Relaxed structures: PdFe5B2

In PdFe5B2, the spins of the Fe atoms were started parallel, alternating in sign from one plane of Fe to the next, or absent. Indices refer to the conventional cell of the ordered crystal (Immm). The atoms, the lattice and the sizes of the moments relaxed in each state.

PdFe5B2 (Immm), spins ferromagnetic, relaxed in PBEsol:
{"group": "Immm", "cell": {"a": 2.856, "b": 5.337, "c": 10.739}, "sites": [["B", "4i", 0, 0, 0.2011], ["Fe", "2a", 0, 0, 0], ["Fe", "8l", 0, 0.2517, 0.3461], ["Pd", "2d", 0, 0.5, 0]]}

PdFe5B2 (Immm), spins ferromagnetic, relaxed in r2SCAN:
{"group": "Immm", "cell": {"a": 2.97, "b": 5.385, "c": 10.785}, "sites": [["B", "4i", 0, 0, 0.2019], ["Fe", "2a", 0, 0, 0], ["Fe", "8l", 0, 0.2541, 0.3476], ["Pd", "2d", 0, 0.5, 0]]}

PdFe5B2 (Immm), no spin, relaxed in PBEsol:
{"group": "Immm", "cell": {"a": 2.649, "b": 5.247, "c": 11.123}, "sites": [["B", "4i", 0, 0, 0.2011], ["Fe", "2a", 0, 0, 0], ["Fe", "8l", 0, 0.2407, 0.3449], ["Pd", "2d", 0, 0.5, 0]]}

PdFe5B2 (Immm), no spin, relaxed in r2SCAN:
{"group": "Immm", "cell": {"a": 2.67, "b": 5.261, "c": 11.116}, "sites": [["B", "4i", 0, 0, 0.2015], ["Fe", "2a", 0, 0, 0], ["Fe", "8l", 0, 0.2422, 0.3448], ["Pd", "2d", 0, 0.5, 0]]}
